Relaxed structures: TaVW4Mo2

In TaVW4Mo2, a fraction x of the W atoms was replaced by Cr. Every composition used one cell of 16 atoms with 8 of these sites, and the atoms and the lattice relaxed.

TaVW4Mo2 (P-4m2), relaxed in r2SCAN (VASP):
{"group": "P-4m2", "cell": {"a": 4.466, "c": 6.326}, "sites": [["Mo", "2g", 0, 0.5, 0.2545], ["Ta", "1a", 0, 0, 0], ["V", "1c", 0.5, 0.5, 0.5], ["W", "1b", 0.5, 0.5, 0], ["W", "1d", 0, 0, 0.5], ["W", "2g", 0, 0.5, 0.7449]]}

TaVW4Mo2 (P-4m2), relaxed in PBEsol (VASP):
{"group": "P-4m2", "cell": {"a": 4.44, "c": 6.282}, "sites": [["Mo", "2g", 0, 0.5, 0.2545], ["Ta", "1a", 0, 0, 0], ["V", "1c", 0.5, 0.5, 0.5], ["W", "1b", 0.5, 0.5, 0], ["W", "1d", 0, 0, 0.5], ["W", "2g", 0, 0.5, 0.7449]]}

Ta2V2Cr3W5Mo4 (I-42m), relaxed in PBEsol (VASP):
{"group": "I-42m", "cell": {"a": 6.167, "c": 12.34}, "sites": [["Cr", "2b", 0, 0, 0.5], ["Cr", "4d", 0, 0.5, 0.25], ["Mo", "8i", 0.2475, 0.2475, 0.6235], ["Ta", "4e", 0, 0, 0.2497], ["V", "4c", 0, 0.5, 0], ["W", "2a", 0, 0, 0], ["W", "8i", 0.2471, 0.2471, 0.3769]]}

TaVCr2W2Mo2 (P-4m2), relaxed in r2SCAN (VASP):
{"group": "P-4m2", "cell": {"a": 4.356, "c": 6.164}, "sites": [["Cr", "1b", 0.5, 0.5, 0], ["Cr", "1d", 0, 0, 0.5], ["Mo", "2g", 0, 0.5, 0.2556], ["Ta", "1a", 0, 0, 0], ["V", "1c", 0.5, 0.5, 0.5], ["W", "2g", 0, 0.5, 0.7432]]}

TaVCr2W2Mo2 (P-4m2), relaxed in PBEsol (VASP):
{"group": "P-4m2", "cell": {"a": 4.331, "c": 6.122}, "sites": [["Cr", "1b", 0.5, 0.5, 0], ["Cr", "1d", 0, 0, 0.5], ["Mo", "2g", 0, 0.5, 0.2556], ["Ta", "1a", 0, 0, 0], ["V", "1c", 0.5, 0.5, 0.5], ["W", "2g", 0, 0.5, 0.7432]]}

Ta2V2Cr7WMo4 (I-42m), relaxed in PBEsol (VASP):
{"group": "I-42m", "cell": {"a": 6.008, "c": 12.03}, "sites": [["Cr", "2b", 0, 0, 0.5], ["Cr", "4d", 0, 0.5, 0.25], ["Cr", "8i", 0.2483, 0.2483, 0.3764], ["Mo", "8i", 0.2462, 0.2462, 0.6226], ["Ta", "4e", 0, 0, 0.2499], ["V", "4c", 0, 0.5, 0], ["W", "2a", 0, 0, 0]]}

TaVCr4Mo2 (P-4m2), relaxed in r2SCAN (VASP):
{"group": "P-4m2", "cell": {"a": 4.238, "c": 5.999}, "sites": [["Cr", "1b", 0.5, 0.5, 0], ["Cr", "1d", 0, 0, 0.5], ["Cr", "2g", 0, 0.5, 0.7452], ["Mo", "2g", 0, 0.5, 0.2588], ["Ta", "1a", 0, 0, 0], ["V", "1c", 0.5, 0.5, 0.5]]}

TaVCr4Mo2 (P-4m2), relaxed in PBEsol (VASP):
{"group": "P-4m2", "cell": {"a": 4.215, "c": 5.962}, "sites": [["Cr", "1b", 0.5, 0.5, 0], ["Cr", "1d", 0, 0, 0.5], ["Cr", "2g", 0, 0.5, 0.745], ["Mo", "2g", 0, 0.5, 0.2586], ["Ta", "1a", 0, 0, 0], ["V", "1c", 0.5, 0.5, 0.5]]}
